Magnetic moments of Sr3Ga2CrO8 (P21)

The starting structure is that of Ca3Fe2TiO8 (P21), with Ti replaced by Cr, Ca replaced by Sr, and Fe replaced by Ga.

Method
VASP relaxed the atoms and the lattice in PBE+U, with PBE PAW potentials (O, Cr_pv, Ga_d, Sr_sv), a 520 eV cutoff, Gaussian smearing of 0.05 eV, U = 3.7 eV on Cr d and 4×4×2 k-points along the computed cell's own vectors. r2SCAN was run once at that geometry, with no U, from the same starting spins. Its potential for Cr has the 3p shell in the core. The spins are collinear and spin–orbit coupling is left out, so no moment has an orbital part. An atom's moment is the part within a sphere round it, so the atoms' moments needn't add up to the cell's. In a test, such moments on V to Ni lay typically 0.2 to 0.4 μB from measured ordered moments. In a test, a search of spin orders like the one below ended with antiparallel spins for three in four known antiferromagnets, and with parallel ones for seven in eight ferromagnets.

Computing times, on virtual CPUs of a shared Intel Xeon server
Method | k-points | Work | Runs | Total CPU time
PBE+U (VASP) | 4×4×2 | 1 cell of 28 atoms, relaxed | 8 | 9 h
r2SCAN (VASP) | 4×4×2 | 1 cell of 28 atoms, fixed geometry | 1 | 1.8 h
A total includes any relaxation, mostly from another method's geometry, and further runs for band edges, spin states, other properties or references, whose cells and meshes can differ.

The PBE+U formation energy is against the pure elements, each relaxed by the same method but with no U on Cr. It includes the fitted corrections of Wang et al. (2021) that the Materials Project uses: −0.687 eV for each O and −1.999 eV for each Cr. In a test on known compounds, such values lay typically 0.05 eV per atom from measured enthalpies, and over 0.18 in one case of ten. It doesn't show whether the crystal is stable against other compounds.

Structure
The crystal is monoclinic (P21). Its 28-atom cell in POSCAR format:
Sr3Ga2CrO8
1.0
5.5624 0 -0.0226
0 5.4586 0
-0.0553 0 12.0443
O Cr Ga Sr
16 2 4 6
Direct
0.0035 0.7402 0.6597
0.9929 0.7455 0.341
0.9965 0.2402 0.3403
0.0071 0.2455 0.659
0.5 0.7429 0.6806
0.5019 0.7463 0.3195
0.5 0.2429 0.3194
0.4981 0.2463 0.6805
0.626 0.6097 0.9989
0.374 0.1097 0.0011
0.8091 0.0226 0.8676
0.7835 0.0067 0.152
0.1909 0.5226 0.1324
0.2165 0.5067 0.848
0.7128 0.9959 0.4943
0.2872 0.4959 0.5057
0.7413 0.9954 0.3337
0.2587 0.4954 0.6663
0.6791 0.9543 0.0044
0.3209 0.4543 0.9956
0.7483 0.9953 0.6539
0.2517 0.4953 0.3461
0.7707 0.4895 0.8142
0.764 0.4922 0.1861
0.2293 0.9895 0.1858
0.236 0.9922 0.8139
0.755 0.4954 0.4995
0.245 0.9954 0.5005

Spin moments in μB, in the same order of atoms:
PBE+U: 0.03 −0.03 −0.03 0.03 0.04 −0.03 −0.04 0.03 0.00 0.00 0.00 0.00 0.00 0.00 0.01 −0.01 2.08 −2.08 0.00 0.00 0.00 0.00 0.00 0.00 0.00 0.00 0.00 0.00
r2SCAN: −0.02 0.02 0.02 −0.02 −0.03 0.03 0.03 −0.03 0.00 0.00 0.00 0.00 0.00 0.00 −0.04 0.04 −1.99 2.00 0.00 0.00 0.00 0.00 0.00 0.00 0.00 0.00 0.00 0.00

Results
Property | Method and value
Net spin moment of the 28-atom cell | PBE+U gives 0.00 μB, r2SCAN gives 0.01 μB
Formation energy | PBE+U gives −2.656 eV/atom
Volume | PBE+U gives 13.06 Å³ per atom

In PBE+U the state given has antiparallel spins that cancel, and a gap at the computed k-points. Its spins started with sizes of 4 μB on Cr. The crystal was first relaxed from a start with parallel spins, and one other pattern of signs was then tried at that geometry. That lay 1 meV per atom of Cr below the first state, so it was relaxed in its turn and is the one given. The first had parallel spins, with a net moment of 4.00 μB for this cell. So small a difference leaves the true order open. The relaxation kept the symmetry of the atoms and their starting spins. Any distortions of under 0.02 Å were then averaged out.